FeIr2Mg3 (P4/mmm)

FeIr2Mg3 was built from FeIr2Al3 (P4/mmm) by replacing Al by Mg.

The geometry is from r2SCAN (our DFT code, 500 eV cutoff) under symmetry constraints. Values from the hybrid HSE06 (our DFT code) and PBEsol (our DFT code) follow a separate relaxation.

Computing times, on virtual CPUs of a shared AMD EPYC server
Method | k-points | One run
r2SCAN (our DFT code) | 13×13×4 | 83 s on 1 CPU
PBEsol (our DFT code) | 13×13×4 | 48 s on 1 CPU
r2SCAN+SOC (VASP) | 13×13×4 | not given
MS2 (VASP) | 13×13×4 | not given
HSE06 (our DFT code) | 11×11×3 | 46 s on 8 CPUs
PBEsol+DMFT (w2dynamics) | 14×14×6 | not given
One run is the wall time to compute the 6-atom cell from scratch, at fixed geometry with those k-points, plus any analysis of its bands, orbitals and charges, which differs between methods. DMFT's k-points and times are for primitive cells, which can have fewer atoms, and one run covers its bands and all the iterations of its loop.

A machine-learned potential finds that this structure, once disturbed, distorts and gains at least 23 meV per atom. r2SCAN tends to overstate a metal's moments. HSE06 tends to make a metal's bands too wide and its moments too large, so a GGA is often nearer to measurement. The density of states is a broadened average over interpolated bands, and can be 20% or more from the value at the Fermi level itself. Bulk FeIr2Mg3 was computed with parallel spins. At its relaxed geometry under PBEsol, the lower of two antiparallel starts ends about 20 meV per magnetic atom lower, so the moment, gap and stability given are not the ground state's.

Property | Method and value
Formation energy (eV/atom) | r2SCAN gives −0.129, HSE06 gives −0.222, PBEsol gives −0.007
Spin moment per atom (μB) | r2SCAN gives 0.52, HSE06 gives 0.53, PBEsol gives 0.48
Volume per atom (Å³) | r2SCAN gives 15.15, HSE06 gives 15.32, PBEsol gives 14.78
Bulk modulus (GPa) | PBEsol gives 122
Density of states at E_F (states/eV per atom) | r2SCAN gives 0.36, HSE06 gives 0.22, PBEsol gives 0.63

It has no band gap in r2SCAN, and the states at the Fermi level are mainly Fe d and Ir d. It has none in HSE06 either. Dynamical mean-field theory (PBEsol+DMFT in w2dynamics; U = 6.6 eV and J = 0.82 eV on Fe d) describes the paramagnet at 600 K. Such results depend on U and J. The paramagnet is a metal whose carriers scatter strongly off the large moments of Fe, so no mass enhancement is given. It has unscreened d moments of up to 2.6 μB.

At 0 K, r2SCAN finds no imaginary vibration at the zone centre, though the machine-learned potential MACE-MPA-0 finds a vibration that is very soft or unstable.

The crystal is tetragonal (P4/mmm). Its primitive cell in POSCAR format:
FeIr2Mg3
1.0
3.2057 0 0
0 3.2057 0
0 0 8.843
Mg Fe Ir
3 1 2
Direct
0.5 0.5 0.5
0.5 0.5 0.1766
0.5 0.5 0.8234
0 0 0
0 0 0.3227
0 0 0.6773